Tetragonal Mn4CoAl5 from first principles

The starting structure is a calculated one from the Alexandria database (agm006122022).

Structure relaxed by r2SCAN in the program VASP. Also run on that structure: SOGGA11 (VASP). Relaxed separately: PBEsol (VASP) and the machine-learned potential PET-OMat-S.

Computing times, on virtual CPUs of a shared Intel Xeon server
Method | k-points | One run
r2SCAN (VASP) | 12×12×2 | not given
PBEsol (VASP) | 12×12×2 | not given
SOGGA11 (VASP) | 12×12×2 | not given
SCAN (VASP) | 12×12×2 | not given
PET-OMat-S | n/a | under 1 s on 1 CPU
PBEsol+DMFT (w2dynamics) | 12×12×2 | 12 min on 8 CPUs
One run is the wall time to compute the 10-atom cell from scratch, at fixed geometry with those k-points, plus any analysis of its bands, orbitals and charges, which differs between methods. DMFT's k-points and times are for primitive cells, which can have fewer atoms, and one run covers its bands and all the iterations of its loop.

r2SCAN tends to overstate a metal's moments. The formation energy's elemental references include antiferromagnetic fcc Mn. Optical values are for the mean permittivity over polarisations, from direct transitions, broadened by 0.1 eV or more, and lack excitons, local fields and phonons. They have a k-mesh of their own (16×16×4), which can leave them a few per cent off. Free electrons have Gaussian fillings of 0.2 eV here, and an assumed damping of 0.1 eV. In tests on known metals, the reflectance of orange or red light was typically 5 points off, but up to 30 in coloured ones such as copper and gold. In tests on known crystals, the index and extinction at 193 nm were typically 0.1 off, and at times 0.6. SOGGA11 is a GGA of the Minnesota family, which keeps the gradient expansion to second order and was otherwise fitted to molecules. The spins were started parallel, and another order may lie lower.

Property | r2SCAN | PBEsol | PET-OMat-S | SOGGA11
Formation energy (eV/atom) | −0.367 | −0.321 | −0.357 | n/a
Spin moment per atom (μB) | 1.05 | 0.89 | n/a | 0.90
Volume per atom (Å³) | 12.98 | 12.43 | 12.93 | n/a
Reflectance at 589 nm (%) | 49.1 | 50.9 | n/a | 50.6
Refractive index at 589 nm | 2.63 | 2.44 | n/a | 2.47
Extinction coefficient at 193 nm | 2.33 | 2.56 | n/a | 2.70
Bulk modulus (GPa) | n/a | n/a | 146 | n/a

It has no band gap in r2SCAN, and the states at the Fermi level are mainly Mn d. Dynamical mean-field theory (PBEsol+DMFT in w2dynamics; U = 7.3 eV and J = 0.88 eV on Co d; U = 6 eV and J = 0.76 eV on Mn d) describes the paramagnet at 600 K. Such results depend on U and J. The paramagnet is a bad metal, in which d electrons of Mn scatter too strongly to form quasiparticles, so it has no mass enhancement. It has unscreened d moments of up to 2.6 μB.

At 0 K, PET-OMat-S finds no imaginary vibration in a supercell of 40 atoms.

The crystal is tetragonal (P4/mmm). Its primitive cell in fractional coordinates:
a, b, c = 2.753, 2.753, 17.128 Å; α, β, γ = 90°, 90°, 90°
Al 0.5 0.5 0.5
Al 0.5 0.5 0.0848
Al 0.5 0.5 0.9152
Al 0.5 0.5 0.2916
Al 0.5 0.5 0.7084
Mn 0 0 0.1872
Mn 0 0 0.8128
Mn 0 0 0.3961
Mn 0 0 0.6039
Co 0 0 0